Crystal record: Mn3Ta4O13 (Cm)

The starting structure is that of Pb3Nb4O13 (R3m), with Pb replaced by Mn, and Nb replaced by Ta.

Method
VASP relaxed the atoms and the lattice in PBE+U, with PBE PAW potentials (O, Mn_pv, Ta_pv), a 520 eV cutoff, Gaussian smearing of 0.05 eV, U = 3.9 eV on Mn d and 4×4×4 k-points along the computed cell's own vectors. r2SCAN was run once at that geometry, with no U, from the same starting spins. The spins are collinear and spin–orbit coupling is left out, so no moment has an orbital part. An atom's moment is the part within a sphere round it, so the atoms' moments needn't add up to the cell's. In a test, such moments on V to Ni lay typically 0.2 to 0.4 μB from measured ordered moments. In a test, a search of spin orders like the one below ended with antiparallel spins for three in four known antiferromagnets, and with parallel ones for seven in eight ferromagnets.

Computing times, on virtual CPUs of a shared server
Method | k-points | Work | Runs | Total CPU time
PBE+U (VASP) | 4×4×4 | 1 cell of 20 atoms, relaxed | 17 | 9.8 h
r2SCAN (VASP) | 4×4×4 | 1 cell of 20 atoms, fixed geometry | 1 | 72 min
A total includes any relaxation, mostly from another method's geometry, and further runs for band edges, spin states, other properties or references, whose cells and meshes can differ.

A machine-learned potential finds that the relaxed structure, once disturbed, distorts and gains about 17 meV per atom or more. The PBE+U formation energy is against the pure elements, each relaxed by the same method but with no U on Mn. It includes the fitted corrections of Wang et al. (2021) that the Materials Project uses: −0.687 eV for each O and −1.668 eV for each Mn. In a test on known compounds, such values lay typically 0.05 eV per atom from measured enthalpies, and over 0.18 in one case of ten. It doesn't show whether the crystal is stable against other compounds.

Structure
The crystal is monoclinic (Cm). Its 20-atom cell in fractional coordinates:
a, b, c = 7.532, 7.532, 7.36 Å; α, β, γ = 60.12°, 60.12°, 59.65°
O 0.1887 0.5838 0.5582
O 0.5654 0.2035 0.1887
O 0.5838 0.1887 0.5582
O 0.2035 0.5654 0.1887
O 0.1993 0.1993 0.5567
O 0.5782 0.5782 0.1764
O 0.8341 0.4453 0.398
O 0.4531 0.8333 0.818
O 0.4453 0.8341 0.398
O 0.8333 0.4531 0.818
O 0.8182 0.8182 0.4397
O 0.4558 0.4558 0.796
O 0.849 0.849 0.8828
Mn 0.529 0.925 0.0193
Mn 0.925 0.529 0.0193
Mn 0.9255 0.9255 0.5668
Ta 0.4924 0.4924 0.5038
Ta 0.9965 0.4956 0.4944
Ta 0.4956 0.9965 0.4944
Ta 0.5031 0.5031 0.9996

Spin moments in μB, in the same order of atoms:
PBE+U: −0.01 0.00 −0.01 0.00 0.00 0.05 0.00 0.01 0.00 0.01 −0.01 0.00 0.04 4.59 4.59 −4.55 0.00 0.01 0.01 0.01
r2SCAN: −0.02 0.00 −0.02 0.00 0.00 0.07 0.01 0.02 0.01 0.02 −0.03 0.00 0.07 4.49 4.49 −4.44 −0.01 0.01 0.01 0.01

Results
Property | Method and value
Net spin moment of the 20-atom cell | PBE+U gives 5.00 μB, r2SCAN gives 5.00 μB
Formation energy | PBE+U gives −2.846 eV/atom
Volume | PBE+U gives 14.75 Å³ per atom

In PBE+U the state given has antiparallel spins that don't cancel, and a gap at the computed k-points. Its spins started with sizes of 5 μB on Mn. The crystal was first relaxed from a start with parallel spins, and one other pattern of signs was then tried at that geometry. That lay 22 meV per atom of Mn below the first state, so it was relaxed in its turn and is the one given. The first had parallel spins, with a net moment of 15.00 μB for this cell. An order that wasn't tried may lie lower. The relaxation kept the symmetry of the atoms and their starting spins. Any distortions of under 0.02 Å were then averaged out. The crystal started in the space group R3m and ended in Cm. That change may belong to this one state at 0 K, and need not be seen in a sample.